Monoclinic CaMgYWO6 from first principles

CaMgYWO6 was built from Ca2ScWO6 (C2/m) by replacing 50% of the Ca by Mg in an ordered pattern, then replacing Sc by Y.

How was it computed?
r2SCAN: meta-GGA DFT, gave the structure
HSE06: hybrid DFT, relaxed for itself
PBEsol: plane-wave DFT, relaxed for itself

Computing times, on virtual CPUs of a shared AMD EPYC server
Method | k-points | One run
r2SCAN | 7×7×7 | 2 min on 1 CPU
PBEsol | 7×7×7 | 62 s on 1 CPU
r2SCAN+D3(BJ) | 7×7×7 | 74 s on 1 CPU
HSE06 | 7×7×7 | 1.7 min on 6 CPUs
One run is the wall time to compute the 10-atom cell from scratch, at fixed geometry with those k-points, plus any analysis of its bands, orbitals and charges, which differs between methods.

HSE06 tends to make a metal's bands too wide and its moments too large, so a GGA is often nearer to measurement. The density of states is a broadened average over interpolated bands, and can be 20% or more from the value at the Fermi level itself.

Where are the atoms?
The crystal is monoclinic (Cm). Its primitive cell in JSON:
{"lattice_angstrom": [[4.8458, -2.9062, 0.0605], [4.8458, 2.9062, 0.0605], [-3.2211, 0.0, 4.3941]], "species": ["O", "O", "O", "O", "O", "O", "Mg", "Ca", "Y", "W"], "fractional": [[0.2804, 0.2804, 0.4519], [0.724, 0.724, 0.5991], [0.8342, 0.3201, 0.7919], [0.1924, 0.6444, 0.1713], [0.6444, 0.1924, 0.1713], [0.3201, 0.8342, 0.7919], [0.2512, 0.2512, 0.8068], [0.7494, 0.7494, 0.2114], [0.0034, 0.0034, 0.0055], [0.5004, 0.5004, 0.499]]}

What is known of its stability?
At 0 K, r2SCAN finds no imaginary vibration at the zone centre, though the machine-learned potential SevenNet-0 finds it unstable, with imaginary vibration in a supercell of 80 atoms (down to 73i cm⁻¹).

What does the calculation predict?
Property | r2SCAN | HSE06 | PBEsol
Formation energy (eV/atom) | −2.894 | −2.695 | −2.736
Volume per atom (Å³) | 12.49 | 12.44 | 12.36
Bulk modulus (GPa) | n/a | n/a | 159
Density of states at E_F (states/eV per atom) | 0.43 | 0.24 | 0.49

It has no band gap in r2SCAN, and the states at the Fermi level are mainly W d. It has none in HSE06 either.